Relaxed structures: Hf3Zr3FeBi2

The amount of Ta in Hf3Zr3FeBi2 was varied, by putting it in place of one Zr atom in cells of 27 and 18 atoms. In each cell the atoms and the lattice relaxed.

Hf3Zr3FeBi2 (P-62m), relaxed in HSE03:
{"group": "P-62m", "cell": {"a": 7.899, "c": 3.598}, "sites": [["Bi", "2c", "1/3", "2/3", 0], ["Fe", "1b", 0, 0, 0.5], ["Hf", "3f", 0, 0.2333, 0], ["Zr", "3g", 0, 0.607, 0.5]]}

Hf3Zr3FeBi2 (P-62m), relaxed in HSE06:
{"group": "P-62m", "cell": {"a": 7.894, "c": 3.594}, "sites": [["Bi", "2c", "1/3", "2/3", 0], ["Fe", "1b", 0, 0, 0.5], ["Hf", "3f", 0, 0.2334, 0], ["Zr", "3g", 0, 0.6067, 0.5]]}

Ta substituting for Zr in Hf3Zr3FeBi2 (P-62m), 11.1% Ta, relaxed in r2SCAN:
27
Lattice="7.8152 0 3.6731 -3.902 6.79 3.6608 -3.902 -6.79 3.6608" pbc="T T T"
Fe 0.013 -0.001 1.968
Hf -0.931 -1.63 3.698
Hf 1.878 -0.001 3.666
Hf -0.931 1.627 3.698
Zr 1.571 -2.675 5.444
Zr -3.113 -0.001 5.423
Fe 0.044 -0.001 5.377
Zr 1.571 2.672 5.444
Zr -2.378 -4.1 5.537
Zr -2.378 4.098 5.537
Zr 4.745 -0.001 5.572
Hf -0.88 -1.586 7.178
Hf -0.88 1.583 7.178
Bi 0.071 -4.56 7.294
Bi 3.879 -2.288 7.334
Hf 1.783 -0.001 7.254
Bi 3.879 2.285 7.334
Bi 0.071 4.557 7.294
Hf 3.046 -5.244 7.44
Bi -3.911 -2.19 7.353
Hf -6.06 -0.001 7.416
Bi -3.911 2.187 7.353
Hf 3.046 5.241 7.44
Ta -2.736 -0.001 9.137
Fe -0.372 -0.001 9.122
Zr 1.498 -2.62 9.165
Zr 1.498 2.617 9.165

Ta substituting for Zr in Hf3Zr3FeBi2 (P-62m), 11.1% Ta, relaxed in PBEsol:
27
Lattice="7.7777 0 3.6118 -3.8838 6.748 3.601 -3.8838 -6.748 3.601" pbc="T T T"
Fe 0.019 -0.001 1.909
Hf -0.927 -1.617 3.625
Hf 1.869 -0.001 3.599
Hf -0.927 1.614 3.625
Fe 0.039 -0.001 5.316
Zr -2.379 -4.08 5.438
Zr 1.556 -2.643 5.364
Zr -3.071 -0.001 5.353
Zr 1.556 2.64 5.364
Zr -2.379 4.078 5.438
Zr 4.733 -0.001 5.461
Hf -0.887 -1.594 7.085
Hf -0.887 1.592 7.085
Bi 0.056 -4.535 7.168
Bi 3.863 -2.259 7.214
Bi -3.896 -2.181 7.237
Hf 1.778 -0.001 7.172
Bi -3.896 2.178 7.237
Bi 3.863 2.256 7.214
Bi 0.056 4.533 7.168
Hf 3.016 -5.185 7.304
Hf -6.022 -0.001 7.259
Hf 3.016 5.182 7.304
Zr 1.492 -2.622 9.013
Ta -2.721 -0.001 8.992
Fe -0.321 -0.001 8.975
Zr 1.492 2.619 9.013

Ta substituting for Zr in Hf3Zr3FeBi2 (P-62m), 11.1% Ta, relaxed in HSE06:
27
Lattice="7.8011 0 3.6604 -3.8907 6.8047 3.6391 -3.8907 -6.8047 3.6391" pbc="T T T"
Fe -0.058 -0.001 1.949
Hf 1.86 -0.001 3.661
Hf -0.927 -1.639 3.753
Hf -0.927 1.636 3.753
Zr 1.587 -2.709 5.401
Zr -3.166 -0.001 5.377
Fe 0.061 -0.001 5.384
Zr 1.587 2.706 5.401
Zr -2.358 -4.097 5.529
Zr -2.358 4.094 5.529
Zr 4.767 -0.001 5.578
Hf -0.887 -1.618 7.114
Hf -0.887 1.616 7.114
Hf 1.826 -0.001 7.179
Bi 0.1 -4.58 7.267
Bi 3.882 -2.312 7.292
Bi -3.911 -2.201 7.306
Bi -3.911 2.198 7.306
Bi 3.882 2.309 7.292
Bi 0.1 4.577 7.267
Hf 3.072 -5.28 7.366
Hf -6.031 -0.001 7.438
Hf 3.072 5.277 7.366
Fe -0.4 -0.001 9.009
Zr 1.511 -2.605 9.114
Ta -2.749 -0.001 9.068
Zr 1.511 2.602 9.114

Ta substituting for Zr in Hf3Zr3FeBi2 (P-62m), 16.7% Ta, relaxed in r2SCAN:
{"group": "Amm2", "cell": {"a": 7.242, "b": 13.516, "c": 7.866}, "sites": [["Bi", "8f", 0.2519, 0.1638, 0.5], ["Fe", "2a", 0, 0, 0.0229], ["Fe", "2b", 0.5, 0, 0.9829], ["Hf", "4c", 0.2373, 0, 0.7696], ["Hf", "8f", 0.2627, 0.1163, 0.1186], ["Ta", "2b", 0.5, 0, 0.3832], ["Zr", "2a", 0, 0, 0.3799], ["Zr", "4d", 0, 0.1987, 0.8044], ["Zr", "4e", 0.5, 0.1944, 0.8044]]}

Ta substituting for Zr in Hf3Zr3FeBi2 (P-62m), 16.7% Ta, relaxed in PBEsol:
{"group": "Amm2", "cell": {"a": 7.118, "b": 13.449, "c": 7.826}, "sites": [["Bi", "8f", 0.2518, 0.1638, 0.5003], ["Fe", "2a", 0, 0, 0.0085], ["Fe", "2b", 0.5, 0, 0.9945], ["Hf", "4c", 0.2484, 0, 0.7673], ["Hf", "8f", 0.2567, 0.1174, 0.1194], ["Ta", "2b", 0.5, 0, 0.3784], ["Zr", "2a", 0, 0, 0.3831], ["Zr", "4d", 0, 0.1967, 0.8054], ["Zr", "4e", 0.5, 0.1957, 0.8056]]}

Ta substituting for Zr in Hf3Zr3FeBi2 (P-62m), 16.7% Ta, relaxed in HSE03:
{"group": "Amm2", "cell": {"a": 7.222, "b": 13.534, "c": 7.854}, "sites": [["Bi", "8f", 0.2517, 0.1641, 0.4997], ["Fe", "2a", 0, 0, 0.0323], ["Fe", "2b", 0.5, 0, 0.9791], ["Hf", "4c", 0.2335, 0, 0.7695], ["Hf", "8f", 0.2642, 0.1161, 0.1181], ["Ta", "2b", 0.5, 0, 0.3875], ["Zr", "2a", 0, 0, 0.379], ["Zr", "4d", 0, 0.1999, 0.803], ["Zr", "4e", 0.5, 0.1941, 0.8029]]}

Ta substituting for Zr in Hf3Zr3FeBi2 (P-62m), 16.7% Ta, relaxed in HSE06:
{"group": "Amm2", "cell": {"a": 7.219, "b": 13.527, "c": 7.845}, "sites": [["Bi", "8f", 0.2517, 0.1641, 0.4996], ["Fe", "2a", 0, 0, 0.0327], ["Fe", "2b", 0.5, 0, 0.9791], ["Hf", "4c", 0.233, 0, 0.7695], ["Hf", "8f", 0.2643, 0.1161, 0.118], ["Ta", "2b", 0.5, 0, 0.3881], ["Zr", "2a", 0, 0, 0.3793], ["Zr", "4d", 0, 0.1999, 0.8029], ["Zr", "4e", 0.5, 0.1941, 0.8028]]}
